Relaxed structures: ZrN

Biaxial strain was applied to ZrN in the (11-20) plane. Positive strain is tensile. The atoms and the rest of the lattice relaxed, so that the only stress is the imposed one.

ZrN (P63/mmc), relaxed in WC (GPAW):
{"group": "P6_3/mmc", "cell": {"a": 3.161, "c": 5.439}, "sites": [["N", "2a", 0, 0, 0], ["Zr", "2c", "1/3", "2/3", 0.25]]}

ZrN (P63/mmc), relaxed in LDA (SIESTA):
{"group": "P6_3/mmc", "cell": {"a": 3.149, "c": 5.428}, "sites": [["N", "2a", 0, 0, 0], ["Zr", "2c", "1/3", "2/3", 0.25]]}

ZrN (P63/mmc), -0.5% biaxial strain in the (11-20) plane, relaxed in r2SCAN (VASP):
{"group": "Cmcm", "cell": {"a": 3.196, "b": 5.492, "c": 5.461}, "sites": [["N", "4a", 0, 0, 0], ["Zr", "4c", 0, 0.3331, 0.75]]}

ZrN (P63/mmc), -0.5% biaxial strain in the (11-20) plane, relaxed in PBEsol (VASP):
{"group": "Cmcm", "cell": {"a": 3.174, "b": 5.454, "c": 5.414}, "sites": [["N", "4a", 0, 0, 0], ["Zr", "4c", 0, 0.3332, 0.75]]}

ZrN (P63/mmc), -0.5% biaxial strain in the (11-20) plane, relaxed in SCAN (VASP):
{"group": "Cmcm", "cell": {"a": 3.193, "b": 5.489, "c": 5.452}, "sites": [["N", "4a", 0, 0, 0], ["Zr", "4c", 0, 0.333, 0.75]]}

ZrN (P63/mmc), -0.5% biaxial strain in the (11-20) plane, relaxed in LDA (SIESTA):
{"group": "Cmcm", "cell": {"a": 3.158, "b": 5.426, "c": 5.401}, "sites": [["N", "4a", 0, 0, 0], ["Zr", "4c", 0, 0.3332, 0.75]]}

ZrN (P63/mmc), -1% biaxial strain in the (11-20) plane, relaxed in r2SCAN (VASP):
{"group": "Cmcm", "cell": {"a": 3.205, "b": 5.465, "c": 5.433}, "sites": [["N", "4a", 0, 0, 0], ["Zr", "4c", 0, 0.3329, 0.75]]}

ZrN (P63/mmc), -1% biaxial strain in the (11-20) plane, relaxed in PBEsol (VASP):
{"group": "Cmcm", "cell": {"a": 3.184, "b": 5.427, "c": 5.387}, "sites": [["N", "4a", 0, 0, 0], ["Zr", "4c", 0, 0.3331, 0.75]]}

ZrN (P63/mmc), -1% biaxial strain in the (11-20) plane, relaxed in SCAN (VASP):
{"group": "Cmcm", "cell": {"a": 3.202, "b": 5.462, "c": 5.425}, "sites": [["N", "4a", 0, 0, 0], ["Zr", "4c", 0, 0.3328, 0.75]]}

ZrN (P63/mmc), -1% biaxial strain in the (11-20) plane, relaxed in LDA (SIESTA):
{"group": "Cmcm", "cell": {"a": 3.167, "b": 5.399, "c": 5.374}, "sites": [["N", "4a", 0, 0, 0], ["Zr", "4c", 0, 0.3333, 0.75]]}

ZrN (P63/mmc), -1.5% biaxial strain in the (11-20) plane, relaxed in r2SCAN (VASP):
{"group": "Cmcm", "cell": {"a": 3.214, "b": 5.437, "c": 5.406}, "sites": [["N", "4a", 0, 0, 0], ["Zr", "4c", 0, 0.3327, 0.75]]}

ZrN (P63/mmc), -1.5% biaxial strain in the (11-20) plane, relaxed in PBEsol (VASP):
{"group": "Cmcm", "cell": {"a": 3.193, "b": 5.4, "c": 5.36}, "sites": [["N", "4a", 0, 0, 0], ["Zr", "4c", 0, 0.3332, 0.75]]}

ZrN (P63/mmc), -1.5% biaxial strain in the (11-20) plane, relaxed in WC (GPAW):
{"group": "Cmcm", "cell": {"a": 3.189, "b": 5.393, "c": 5.357}, "sites": [["N", "4a", 0, 0, 0], ["Zr", "4c", 0, 0.3332, 0.75]]}

ZrN (P63/mmc), -1.5% biaxial strain in the (11-20) plane, relaxed in SCAN (VASP):
{"group": "Cmcm", "cell": {"a": 3.211, "b": 5.434, "c": 5.397}, "sites": [["N", "4a", 0, 0, 0], ["Zr", "4c", 0, 0.3327, 0.75]]}

ZrN (P63/mmc), -1.5% biaxial strain in the (11-20) plane, relaxed in LDA (SIESTA):
{"group": "Cmcm", "cell": {"a": 3.177, "b": 5.372, "c": 5.347}, "sites": [["N", "4a", 0, 0, 0], ["Zr", "4c", 0, 0.3333, 0.75]]}

ZrN (P63/mmc), -1.5% biaxial strain in the (11-20) plane, other dimensions held, relaxed in r2SCAN (VASP):
{"group": "Cmcm", "cell": {"a": 3.187, "b": 5.437, "c": 5.406}, "sites": [["N", "4a", 0, 0, 0], ["Zr", "4c", 0, 0.333, 0.75]]}

ZrN (P63/mmc), -1.5% biaxial strain in the (11-20) plane, other dimensions held, relaxed in PBEsol (VASP):
{"group": "Cmcm", "cell": {"a": 3.165, "b": 5.4, "c": 5.36}, "sites": [["N", "4a", 0, 0, 0], ["Zr", "4c", 0, 0.3333, 0.75]]}

ZrN (P63/mmc), -1.5% biaxial strain in the (11-20) plane, other dimensions held, relaxed in SCAN (VASP):
{"group": "Cmcm", "cell": {"a": 3.185, "b": 5.434, "c": 5.397}, "sites": [["N", "4a", 0, 0, 0], ["Zr", "4c", 0, 0.333, 0.75]]}

ZrN (P63/mmc), -1.5% biaxial strain in the (11-20) plane, other dimensions held, relaxed in LDA (SIESTA):
{"group": "Cmcm", "cell": {"a": 3.149, "b": 5.372, "c": 5.347}, "sites": [["N", "4a", 0, 0, 0], ["Zr", "4c", 0, 0.3334, 0.75]]}
